Monoclinic Sr2SeS2 from first principles

Sr2SeS2 was modelled from Ba2Se3 (P-1) by replacing 66.7% of the Se by S in an ordered pattern, then replacing Ba by Sr.

Method
Structure relaxed by r2SCAN in our DFT code. Also run on that structure: the hybrid HSE06 (our DFT code). Relaxed separately: PBEsol (our DFT code) and the machine-learned potential PET-MAD-S 1.6.

Computing times, on virtual CPUs of a shared Intel Xeon server
Method | k-points | One run
r2SCAN (our DFT code) | 6×6×4 | 2 min on 1 CPU
PBEsol (our DFT code) | 6×6×4 | 69 s on 1 CPU
r2SCAN+D4 (our DFT code) | 6×6×4 | 75 s on 1 CPU
rMGGAC (VASP) | 6×6×4 | not given
M06-2X (VASP) | 3×3×2 | not given
HSE06 (our DFT code) | 3×3×2 | 63 s on 1 CPU
PET-MAD-S 1.6 | n/a | under 1 s on 1 CPU
One run is the wall time to compute the 5-atom cell from scratch, at fixed geometry with those k-points, plus any analysis of its bands, orbitals and charges, which differs between methods.

The formation energy's elemental references include the S8 molecule.

Structure
The crystal is monoclinic (C2/m). Its primitive cell in extended XYZ format, in Å:
5
Lattice="4.8545 0.0532 -0.0929 1.3977 4.6497 0.0699 0.9285 0.4835 6.0646" pbc="T T T"
Se 0 0 0
S 2.494 1.72 4.41
S 4.687 3.467 1.632
Sr 2.227 1.624 1.449
Sr 4.954 3.563 4.593

Properties
Band gap (eV): r2SCAN gives 1.50, HSE06 gives 2.09, PBEsol gives 1.17
Formation energy (eV/atom): r2SCAN gives −1.853, PBEsol gives −1.658, PET-MAD-S 1.6 gives −1.869
Volume per atom (Å³): r2SCAN gives 27.32, PBEsol gives 26.29, PET-MAD-S 1.6 gives 27.33
Bulk modulus (GPa): PBEsol gives 49, PET-MAD-S 1.6 gives 47
Harmonic-mean electron mass (m_e): r2SCAN gives 0.364, PBEsol gives 0.329
Harmonic-mean hole mass (m_e): r2SCAN gives 0.73, PBEsol gives 0.67
Long-wavelength refractive index: r2SCAN gives 2.39

In r2SCAN the gap is indirect; the valence edge is mainly S p and Se p. M06-2X typically makes a semiconductor's gap 2.3 eV too wide. The hybrid M06-2X in the program VASP disagrees on the band gap, giving 4.26 eV. The cohesive energies that follow leave out zero-point motion and spin-orbit coupling. Auxiliary-field quantum Monte Carlo (AFQMC, in our DFT code with VASP) gives a cohesive energy of 4.22 ± 0.09 eV/atom at the r2SCAN geometry, while PBEsol gives 4.32, r2SCAN gives 4.24, Hartree-Fock gives 2.72 and the RPA on Hartree-Fock's orbitals gives 3.93.

Stability
At 0 K, r2SCAN finds no imaginary vibration at the zone centre, though PET-MAD-S 1.6 finds it unstable, with imaginary vibration at the zone centre (down to 30i cm⁻¹).